Relaxed structures: MgZrPd2

In MgZrPd2, every Zr atom was replaced by Sc, Ti, Hf or Ta. Each began in the structure of MgZrPd2, and the atoms and the lattice relaxed within its symmetry.

MgScPd2 (Cmmm), relaxed in PBEsol (VASP):
{"group": "Cmmm", "cell": {"a": 6.426, "b": 12.916, "c": 3.196}, "sites": [["Mg", "4i", 0, 0.1233, 0], ["Pd", "4f", 0.25, 0.25, 0.5], ["Pd", "4h", 0.2437, 0.5, 0.5], ["Sc", "4i", 0, 0.3731, 0]]}

MgTiPd2 (Cmmm), relaxed in PBEsol (VASP):
{"group": "Cmmm", "cell": {"a": 6.58, "b": 12.874, "c": 2.934}, "sites": [["Mg", "4i", 0, 0.1192, 0], ["Pd", "4f", 0.25, 0.25, 0.5], ["Pd", "4h", 0.2189, 0.5, 0.5], ["Ti", "4i", 0, 0.369, 0]]}

MgHfPd2 (Cmmm), relaxed in PBEsol (VASP):
{"group": "Cmmm", "cell": {"a": 6.622, "b": 13.158, "c": 3.11}, "sites": [["Hf", "4i", 0, 0.3703, 0], ["Mg", "4i", 0, 0.12, 0], ["Pd", "4f", 0.25, 0.25, 0.5], ["Pd", "4h", 0.2273, 0.5, 0.5]]}

MgTaPd2 (Cmmm), relaxed in PBEsol (VASP):
{"group": "Cmmm", "cell": {"a": 7.426, "b": 11.794, "c": 2.867}, "sites": [["Mg", "4i", 0, 0.3706, 0], ["Pd", "4f", 0.25, 0.25, 0.5], ["Pd", "4h", 0.2397, 0.5, 0.5], ["Ta", "4i", 0, 0.1171, 0]]}

MgTaPd2 (Cmmm), held on the lattice of MgZrPd2, relaxed in r2SCAN (VASP):
{"group": "Cmmm", "cell": {"a": 6.671, "b": 13.534, "c": 3.064}, "sites": [["Mg", "4i", 0, 0.1213, 0], ["Pd", "4f", 0.25, 0.25, 0.5], ["Pd", "4h", 0.2235, 0.5, 0.5], ["Ta", "4i", 0, 0.3704, 0]]}

MgTaPd2 (Cmmm), held on the lattice of MgZrPd2, relaxed in PBEsol (VASP):
{"group": "Cmmm", "cell": {"a": 6.622, "b": 13.62, "c": 2.99}, "sites": [["Mg", "4i", 0, 0.1212, 0], ["Pd", "4f", 0.25, 0.25, 0.5], ["Pd", "4h", 0.2255, 0.5, 0.5], ["Ta", "4i", 0, 0.3706, 0]]}
